Relaxed structures: MoSn2S5Se

In MoSn2S5Se, every Mo atom was replaced by Hf or W. Each began in the structure of MoSn2S5Se, and the atoms and the lattice relaxed within its symmetry.

MoSn2S5Se (Cm), unstable to distortion according to a learned potential, relaxed in rev-vdW-DF2 (VASP):
{"group": "Cm", "cell": {"a": 12.97, "b": 3.568, "c": 8.863, "beta": 101.58}, "sites": [["Mo", "2a", 0.3114, 0, 0.682], ["S", "2a", 0.0106, 0.5, 0.7938], ["S", "2a", 0.1493, 0, 0.5327], ["S", "2a", 0.2023, 0, 0.1171], ["S", "2a", 0.2988, 0.5, 0.8613], ["S", "2a", 0.4741, 0, 0.1975], ["Se", "2a", 0.3741, 0.5, 0.5025], ["Sn", "2a", 0.0016, 0, 0.9986], ["Sn", "2a", 0.1778, 0.5, 0.3147]]}

HfSn2S5Se (Cm), relaxed in r2SCAN+rVV10 (VASP):
{"group": "Cm", "cell": {"a": 13.7, "b": 3.67, "c": 8.714, "beta": 105.11}, "sites": [["Hf", "2a", 0.3275, 0, 0.6742], ["S", "2a", 0.0211, 0.5, 0.8051], ["S", "2a", 0.1405, 0, 0.5253], ["S", "2a", 0.1918, 0, 0.1389], ["S", "2a", 0.3064, 0.5, 0.861], ["S", "2a", 0.476, 0, 0.1909], ["Se", "2a", 0.3665, 0.5, 0.4726], ["Sn", "2a", 0.0021, 0, 0.9994], ["Sn", "2a", 0.1682, 0.5, 0.3325]]}

HfSn2S5Se (Cm), relaxed in rev-vdW-DF2 (VASP):
{"group": "Cm", "cell": {"a": 13.614, "b": 3.683, "c": 8.667, "beta": 104.15}, "sites": [["Hf", "2a", 0.3254, 0, 0.6758], ["S", "2a", 0.0209, 0.5, 0.7995], ["S", "2a", 0.1386, 0, 0.5285], ["S", "2a", 0.1948, 0, 0.1364], ["S", "2a", 0.3038, 0.5, 0.8631], ["S", "2a", 0.4748, 0, 0.1923], ["Se", "2a", 0.3688, 0.5, 0.4729], ["Sn", "2a", 0.0034, 0, 0.9984], ["Sn", "2a", 0.1693, 0.5, 0.333]]}

WSn2S5Se (Cm), unstable to distortion according to a learned potential, relaxed in rev-vdW-DF2 (VASP):
{"group": "Cm", "cell": {"a": 13.04, "b": 3.567, "c": 8.883, "beta": 101.27}, "sites": [["S", "2a", 0.0113, 0.5, 0.7951], ["S", "2a", 0.1522, 0, 0.5427], ["S", "2a", 0.1994, 0, 0.1153], ["S", "2a", 0.2983, 0.5, 0.8575], ["S", "2a", 0.4714, 0, 0.1963], ["Se", "2a", 0.3748, 0.5, 0.4991], ["Sn", "2a", 0.001, 0, 0], ["Sn", "2a", 0.1758, 0.5, 0.3144], ["W", "2a", 0.316, 0, 0.6795]]}
